Crystal record: BaLaBi (Imm2)

The starting structure is that of Ba2Bi (I4/mmm), with 1/2 of the Ba replaced by La in one ordered arrangement.

Quantum ESPRESSO relaxed the cell in PBE, with SPMS 1.0 norm-conserving PBE pseudopotentials, cutoffs of 40 Ry for the orbitals and 160 Ry for the density, and Gaussian smearing of 0.1 eV. A copy was also relaxed with the machine-learned potential PET-OMAD-S.

Computing times, on virtual CPUs of a shared server
Method | k-points | One run
PBE (Quantum ESPRESSO) | 7×7×7 | 5.6 min on 8 CPUs
PET-OMAD-S | n/a | under 1 s on 1 CPU
One run is the wall time to compute the 6-atom cell from scratch, at fixed geometry with those k-points, plus any analysis of its bands, orbitals and charges, which differs between methods.

The density of states is a broadened average over interpolated bands, and can be 20% or more from the value at the Fermi level itself.

The crystal is orthorhombic (Imm2). Its primitive cell in extended XYZ format, in Å:
6
Lattice="0 -5.1683 0 -4.9327 0 0 2.4664 -2.5842 -9.2839" pbc="T T T"
Ba 0 -2.584 -0.017
Ba 0 -5.168 -5.961
La -2.466 -2.584 -3.257
La -2.466 -5.168 -0.068
Bi 0 -5.168 -2.51
Bi -2.466 -2.584 -6.753

At 0 K, PET-OMAD-S finds it unstable against strain.

Formation energy (eV/atom): PBE gives −0.644, PET-OMAD-S gives −0.638
Volume per atom (Å³): PBE gives 39.45, PET-OMAD-S gives 37.72
Density of states at E_F (states/eV per atom): PBE gives 1.43

It has no band gap in PBE.